BaLaAlO4 (I4mm)

BaLaAlO4 was modelled from SrLaAlO4 (I4mm) by replacing Sr by Ba.

We optimised the atoms and lattice with plane-wave PBEsol in VASP, keeping the symmetry. We then ran the hybrid HSE06@PBE (GPAW) on the result. For comparison we relaxed it with the machine-learned potential SevenNet-l3i5 and PBE (GPAW).

Computing times, on virtual CPUs of a shared server
Method | k-points | One run
PBEsol (VASP) | 6×6×6 | not given
PBE (GPAW) | 6×6×6 | 4.2 min on 2 CPUs
HSE06@PBE (GPAW) | 4×4×4 | 11 min on 2 CPUs
SevenNet-l3i5 | n/a | under 1 s on 1 CPU
One run is the wall time to compute the 7-atom cell from scratch, at fixed geometry with those k-points, plus any analysis of its bands, orbitals and charges, which differs between methods.

A static permittivity above about 25 can be sensitive to the pseudopotential for Ba. Programs then differ by 10 to 40%, and two that agree can share an error. In PBEsol, the valence edge lies off the points of symmetry and was only roughly located, which at times puts the hole mass 10% or more off.

Property | Method and value
Band gap (eV) | PBEsol gives 2.65, HSE06@PBE gives 4.57, PBE gives 2.82
Formation energy (eV/atom) | PBEsol gives −3.200, SevenNet-l3i5 gives −3.054, PBE gives −2.998
Volume per atom (Å³) | PBEsol gives 13.32, SevenNet-l3i5 gives 14.24, PBE gives 13.93
Mean static permittivity | PBEsol gives 27.3
Bulk modulus (GPa) | PBEsol gives 147, SevenNet-l3i5 gives 112
Harmonic-mean electron mass (m_e) | PBEsol gives 0.598, PBE gives 0.647
Harmonic-mean hole mass (m_e) | PBEsol gives 1.20
Long-wavelength refractive index | PBEsol gives 2.15
Shear modulus (GPa) | PBEsol gives 72, SevenNet-l3i5 gives 62

In PBEsol the gap is indirect; the valence edge is mainly O p.

At 0 K, PBEsol finds no imaginary vibration at the zone centre.

{"space_group": "I4mm (No. 107)", "abc_angstrom": [3.831, 3.831, 12.707], "angles": [90, 90, 90], "sites": [["O", "2a", 0, 0, 0.1543], ["O", "2a", 0, 0, 0.8372], ["O", "4b", 0, 0.5, 0.0086], ["Al", "2a", 0, 0, 0.9986], ["Ba", "2a", 0, 0, 0.3546], ["La", "2a", 0, 0, 0.6382]]}

Al has 6 O at 1.92 to 2.05 Å.